Al4HfGeSi2O14 (Cm)

Al4HfGeSi2O14 was built from In2GeSiO7 (Cm; itself made from In2Si2O7 by substitution) by replacing 50% of the Ge by Hf in an ordered pattern, then replacing In by Al.

We optimised the atoms and lattice with plane-wave r2SCAN in VASP, keeping the symmetry. We then ran the hybrid HSE06 (VASP) on the result. For comparison we relaxed it with PBEsol (VASP).

Computing times, on virtual CPUs of a shared Intel Xeon server
Method | k-points | One run
r2SCAN (VASP) | 4×3×3 | 6.9 min on 1 CPU
PBEsol (VASP) | 4×3×3 | 2.9 min on 1 CPU
rSCAN (VASP) | 4×3×3 | 7.3 min on 1 CPU
HSE06 (VASP) | 2×2×2 | 7.2 min on 4 CPUs
One run is the wall time to compute the 22-atom cell from scratch, at fixed geometry with those k-points, plus any analysis of its bands, orbitals and charges, which differs between methods.

The cell's proportions changed by 22% as it relaxed. A machine-learned potential finds that this structure, once disturbed, distorts and gains at least 15 meV per atom.

The crystal is monoclinic, Cm (No. 8), with a = 10.056 Å, b = 7.684 Å, c = 6.410 Å, β = 106.8°. Its sites are O 4b (0.0884, 0.204, 0.862), 4b (0.0925, 0.314, 0.378), 4b (0.3662, 0.173, 0.549), 4b (0.3819, 0.322, 0.064), 2a (0.1931, 0, 0.222), 2a (0.7137, 0, 0.735), 2a (0.4246, 0, 0.987), 2a (0.8979, 0, 0.493), 2a (0.1489, 0, 0.592), 2a (0.6761, 0, 0.125); Si 2a (0.2793, 0, 0.476), 2a (0.7982, 0, 0.992); Hf 2a (0.2213, 0, 0.940); Ge 2a (0.7115, 0, 0.458); Al 4b (0.0285, 0.308, 0.073), 4b (0.0101, 0.197, 0.564).

Method | Band gap (eV) | Formation energy (eV/atom) | Volume per atom (Å³) | Harmonic-mean electron mass (m_e)
r2SCAN | 4.67 | −3.074 | 10.78 | 0.519
HSE06 | 5.87 | n/a | n/a | n/a
PBEsol | 3.86 | −2.874 | 10.84 | 0.491

In r2SCAN the gap is nearly direct; the valence edge is mainly O p; the conduction edge is mainly Ge s and O s.

At 0 K, the machine-learned potential MACE-MPA-0 finds it unstable, with imaginary vibration at the zone centre (down to 84i cm⁻¹).